Relaxed structures: In3GaAl2N6

In In3GaAl2N6, one In atom in 9 (site 3 of 3) was replaced by Sc or Zn. All runs used one cell of 36 atoms, in which the atoms and the lattice relaxed.

In3GaAl2N6 (P3m1), relaxed in r2SCAN (VASP):
{"group": "P3m1", "cell": {"a": 3.334, "c": 16.377}, "sites": [["Al", "1a", 0, 0, 0.8515], ["Al", "1c", "2/3", "1/3", 0.9992], ["Ga", "1a", 0, 0, 0.1509], ["In", "1a", 0, 0, 0.5019], ["In", "1c", "2/3", "1/3", 0.3192], ["In", "1c", "2/3", "1/3", 0.685], ["N", "1a", 0, 0, 0.2688], ["N", "1a", 0, 0, 0.6335], ["N", "1a", 0, 0, 0.9661], ["N", "1c", "2/3", "1/3", 0.1141], ["N", "1c", "2/3", "1/3", 0.4507], ["N", "1c", "2/3", "1/3", 0.8191]]}

In3GaAl2N6 (P3m1), relaxed in PBEsol (VASP):
{"group": "P3m1", "cell": {"a": 3.33, "c": 16.343}, "sites": [["Al", "1a", 0, 0, 0.149], ["Al", "1c", "2/3", "1/3", 0.001], ["Ga", "1a", 0, 0, 0.8489], ["In", "1a", 0, 0, 0.4981], ["In", "1c", "2/3", "1/3", 0.3153], ["In", "1c", "2/3", "1/3", 0.6805], ["N", "1a", 0, 0, 0.0338], ["N", "1a", 0, 0, 0.3667], ["N", "1a", 0, 0, 0.7309], ["N", "1c", "2/3", "1/3", 0.1813], ["N", "1c", "2/3", "1/3", 0.5492], ["N", "1c", "2/3", "1/3", 0.8854]]}

Sc substituting for In (site 3 of 3) in In3GaAl2N6 (P3m1), 1 in 9, relaxed in r2SCAN (VASP):
{"group": "P31m", "cell": {"a": 5.762, "c": 16.36}, "sites": [["Al", "1a", 0, 0, 0.0015], ["Al", "2b", "1/3", "2/3", 0.0012], ["Al", "3c", 0, 0.3315, 0.1488], ["Ga", "3c", 0, 0.3333, 0.8493], ["In", "1a", 0, 0, 0.6808], ["In", "2b", "1/3", "2/3", 0.3151], ["In", "2b", "1/3", "2/3", 0.6805], ["In", "3c", 0, 0.3331, 0.4974], ["N", "1a", 0, 0, 0.1827], ["N", "1a", 0, 0, 0.5492], ["N", "1a", 0, 0, 0.8862], ["N", "2b", "1/3", "2/3", 0.1812], ["N", "2b", "1/3", "2/3", 0.5487], ["N", "2b", "1/3", "2/3", 0.8861], ["N", "3c", 0, 0.324, 0.3654], ["N", "3c", 0, 0.3335, 0.7311], ["N", "3c", 0, 0.3337, 0.0341], ["Sc", "1a", 0, 0, 0.3154]]}

Sc substituting for In (site 3 of 3) in In3GaAl2N6 (P3m1), 1 in 9, relaxed in PBEsol (VASP):
{"group": "P31m", "cell": {"a": 5.754, "c": 16.328}, "sites": [["Al", "1a", 0, 0, 0.0017], ["Al", "2b", "1/3", "2/3", 0.0013], ["Al", "3c", 0, 0.3315, 0.1495], ["Ga", "3c", 0, 0.3333, 0.8491], ["In", "1a", 0, 0, 0.6804], ["In", "2b", "1/3", "2/3", 0.3154], ["In", "2b", "1/3", "2/3", 0.6802], ["In", "3c", 0, 0.3331, 0.4973], ["N", "1a", 0, 0, 0.1835], ["N", "1a", 0, 0, 0.5491], ["N", "1a", 0, 0, 0.8857], ["N", "2b", "1/3", "2/3", 0.1816], ["N", "2b", "1/3", "2/3", 0.5486], ["N", "2b", "1/3", "2/3", 0.8855], ["N", "3c", 0, 0.3231, 0.3654], ["N", "3c", 0, 0.3335, 0.7309], ["N", "3c", 0, 0.3337, 0.0341], ["Sc", "1a", 0, 0, 0.3154]]}

Zn substituting for In (site 3 of 3) in In3GaAl2N6 (P3m1), 1 in 9, spin-polarized, relaxed in r2SCAN (VASP):
{"group": "P31m", "cell": {"a": 5.723, "c": 16.326}, "sites": [["Al", "1a", 0, 0, 0.0031], ["Al", "2b", "1/3", "2/3", 0.0037], ["Al", "3c", 0, 0.3286, 0.1509], ["Ga", "3c", 0, 0.3343, 0.8513], ["In", "1a", 0, 0, 0.6811], ["In", "2b", "1/3", "2/3", 0.3142], ["In", "2b", "1/3", "2/3", 0.6786], ["In", "3c", 0, 0.3298, 0.4933], ["N", "1a", 0, 0, 0.1842], ["N", "1a", 0, 0, 0.5506], ["N", "1a", 0, 0, 0.8868], ["N", "2b", "1/3", "2/3", 0.1812], ["N", "2b", "1/3", "2/3", 0.5475], ["N", "2b", "1/3", "2/3", 0.8875], ["N", "3c", 0, 0.3161, 0.3633], ["N", "3c", 0, 0.3327, 0.0351], ["N", "3c", 0, 0.335, 0.7321], ["Zn", "1a", 0, 0, 0.3112]]}

Zn substituting for In (site 3 of 3) in In3GaAl2N6 (P3m1), 1 in 9, spin-polarized, relaxed in PBEsol (VASP):
{"group": "P31m", "cell": {"a": 5.715, "c": 16.295}, "sites": [["Al", "1a", 0, 0, 0.0032], ["Al", "2b", "1/3", "2/3", 0.0039], ["Al", "3c", 0, 0.6714, 0.1516], ["Ga", "3c", 0, 0.6659, 0.8509], ["In", "1a", 0, 0, 0.6805], ["In", "2b", "1/3", "2/3", 0.3146], ["In", "2b", "1/3", "2/3", 0.6782], ["In", "3c", 0, 0.6701, 0.4931], ["N", "1a", 0, 0, 0.185], ["N", "1a", 0, 0, 0.5503], ["N", "1a", 0, 0, 0.8862], ["N", "2b", "1/3", "2/3", 0.1817], ["N", "2b", "1/3", "2/3", 0.5473], ["N", "2b", "1/3", "2/3", 0.8869], ["N", "3c", 0, 0.6651, 0.7317], ["N", "3c", 0, 0.6673, 0.0352], ["N", "3c", 0, 0.6846, 0.3633], ["Zn", "1a", 0, 0, 0.3116]]}
